Relaxed structures: Y3MnAl3SiGe

In Y3MnAl3SiGe, the spins of the Mn atoms were started parallel, alternating in sign from one plane of Mn to the next, or absent. The atoms, the lattice and the sizes of the moments relaxed in each state.

Y3MnAl3SiGe (P-6), spins ferromagnetic, relaxed in PBEsol:
{"group": "P-6", "cell": {"a": 6.858, "c": 4.17}, "sites": [["Al", "3k", 0.4359, 0.3371, 0.5], ["Ge", "1b", 0, 0, 0.5], ["Mn", "1e", "2/3", "1/3", 0], ["Si", "1d", "1/3", "2/3", 0.5], ["Y", "3j", 0.0796, 0.3347, 0]]}

Y3MnAl3SiGe (P-6), spins alternating (0001) planes, relaxed in PBEsol:
{"group": "P-6", "cell": {"a": 6.866, "c": 4.177}, "sites": [["Al", "3k", 0.436, 0.3371, 0.5], ["Ge", "1b", 0, 0, 0.5], ["Mn", "1e", "2/3", "1/3", 0], ["Si", "1d", "1/3", "2/3", 0.5], ["Y", "3j", 0.0808, 0.3348, 0]]}

Y3MnAl3SiGe (started in P-6), spins alternating (10-10) planes, relaxed in PBEsol:
{"group": "Pm", "cell": {"a": 6.857, "b": 4.171, "c": 6.857, "beta": 119.97}, "sites": [["Al", "1b", 0.2344, 0.5, 0.0037], ["Al", "1b", 0.769, 0.5, 0.7653], ["Al", "1b", 0.9963, 0.5, 0.2307], ["Ge", "1b", 0.3335, 0.5, 0.6667], ["Mn", "1a", 0.9994, 0, 0.9994], ["Si", "1b", 0.6667, 0.5, 0.3335], ["Y", "1a", 0.4128, 0, 0.4114], ["Y", "1a", 0.5887, 0, 0.0019], ["Y", "1a", 0.9991, 0, 0.5874]]}

Y3MnAl3SiGe (started in P-6), spins alternating (10-11) planes, relaxed in PBEsol:
{"group": "Pm", "cell": {"a": 6.867, "b": 4.177, "c": 6.868, "beta": 119.99}, "sites": [["Al", "1b", 0.2349, 0.5, 0.0038], ["Al", "1b", 0.7692, 0.5, 0.7656], ["Al", "1b", 0.9962, 0.5, 0.2307], ["Ge", "1b", 0.3332, 0.5, 0.6667], ["Mn", "1a", 0.0002, 0, 0.9999], ["Si", "1b", 0.6665, 0.5, 0.3333], ["Y", "1a", 0.4139, 0, 0.4125], ["Y", "1a", 0.5872, 0, 0.0014], ["Y", "1a", 0.9986, 0, 0.5861]]}

Y3MnAl3SiGe (P-6), no spin, relaxed in PBEsol:
{"group": "P-6", "cell": {"a": 6.816, "c": 4.188}, "sites": [["Al", "3k", 0.4406, 0.3368, 0.5], ["Ge", "1b", 0, 0, 0.5], ["Mn", "1e", "2/3", "1/3", 0], ["Si", "1d", "1/3", "2/3", 0.5], ["Y", "3j", 0.0791, 0.3346, 0]]}
